Magnetic moments of CaV2As2O10 (Fdd2)

The starting structure is that of CaV2P2O10 (Fdd2), with P replaced by As.

VASP relaxed the atoms and the lattice in PBE+U, with PBE PAW potentials (O, Ca_pv, V_pv, As), a 520 eV cutoff, Gaussian smearing of 0.05 eV, U = 3.25 eV on V d and 4×4×4 k-points along the computed cell's own vectors. r2SCAN was run once at that geometry, with no U, from the same starting spins. The spins are collinear and spin–orbit coupling is left out, so no moment has an orbital part. An atom's moment is the part within a sphere round it, so the atoms' moments needn't add up to the cell's. In a test, such moments on V to Ni lay typically 0.2 to 0.4 μB from measured ordered moments. In a test, a search of spin orders like the one below ended with antiparallel spins for three in four known antiferromagnets, and with parallel ones for seven in eight ferromagnets.

Computing times, on virtual CPUs of a shared server
Method | k-points | Work | Runs | Total CPU time
PBE+U (VASP) | 4×4×4 | 1 cell of 30 atoms, relaxed | 4 | 3.8 h
r2SCAN (VASP) | 4×4×4 | 1 cell of 30 atoms, fixed geometry | 1 | 1.9 h
A total includes any relaxation, mostly from another method's geometry, and further runs for band edges, spin states, other properties or references, whose cells and meshes can differ.

The PBE+U formation energy is against the pure elements, each relaxed by the same method but with no U on V. It includes the fitted corrections of Wang et al. (2021) that the Materials Project uses: −0.687 eV for each O and −1.700 eV for each V. In a test on known compounds, such values lay typically 0.05 eV per atom from measured enthalpies, and over 0.18 in one case of ten. It doesn't show whether the crystal is stable against other compounds.

Net spin moment of the 30-atom cell: PBE+U gives 4.00 μB, r2SCAN gives 4.01 μB
Formation energy: PBE+U gives −2.288 eV/atom
Volume: PBE+U gives 12.57 Å³ per atom

In PBE+U the state given has parallel spins, and a gap at the computed k-points. Its spins started with sizes of 3 μB on V. The crystal was first relaxed from a start with parallel spins, and two other patterns of signs were then tried at that geometry. The first state is the one given. The nearest other had antiparallel spins that cancel, and lay within 1 meV per atom of V of it, above or below. So small a difference leaves the true order open. The relaxation kept the symmetry of the atoms and their starting spins. Any distortions of under 0.02 Å were then averaged out.

The crystal is orthorhombic (Fdd2). Its 30-atom cell in JSON:
{"lattice_angstrom": [[0.0, 8.4388, 3.7502], [5.9598, 0.0, 3.7502], [5.9598, 8.4388, 0.0]], "species": ["O", "O", "O", "O", "O", "O", "O", "O", "O", "O", "O", "O", "O", "O", "O", "O", "O", "O", "O", "O", "Ca", "Ca", "V", "V", "V", "V", "As", "As", "As", "As"], "fractional": [[0.7098, 0.4293, 0.5923], [0.1686, 0.3432, 0.6541], [0.6333, 0.4085, 0.3241], [0.9814, 0.6577, 0.8207], [0.0797, 0.7768, 0.2093], [0.1261, 0.3539, 0.4116], [0.5959, 0.4159, 0.0814], [0.3432, 0.1686, 0.8341], [0.4159, 0.5959, 0.9068], [0.0407, 0.3158, 0.1703], [0.4293, 0.7098, 0.2686], [0.3158, 0.0407, 0.4732], [0.7768, 0.0797, 0.9342], [0.8384, 0.1416, 0.1239], [0.3539, 0.1261, 0.1084], [0.1416, 0.8384, 0.8961], [0.6159, 0.9259, 0.8415], [0.4085, 0.6333, 0.6341], [0.6577, 0.9814, 0.5402], [0.9259, 0.6159, 0.6167], [0.004, 0.004, 0.496], [0.754, 0.754, 0.246], [0.3844, 0.3971, 0.8766], [0.3971, 0.3844, 0.3419], [0.3734, 0.9081, 0.8656], [0.9081, 0.3734, 0.8529], [0.5455, 0.9639, 0.0343], [0.2157, 0.7937, 0.7045], [0.9639, 0.5455, 0.4563], [0.7937, 0.2157, 0.2861]]}

Spin moments in μB, in the same order of atoms:
PBE+U: 0.00 −0.12 0.00 0.00 0.00 −0.01 −0.12 −0.12 −0.12 0.00 0.00 0.00 0.00 −0.01 −0.01 −0.01 0.00 0.00 0.00 0.00 0.01 0.01 1.09 1.09 1.09 1.09 0.01 0.01 0.01 0.01
r2SCAN: 0.01 −0.16 0.00 0.01 0.00 0.00 −0.16 −0.16 −0.16 0.00 0.01 0.00 0.00 0.00 0.00 0.00 0.00 0.00 0.01 0.00 0.01 0.01 1.08 1.08 1.08 1.08 0.01 0.01 0.01 0.01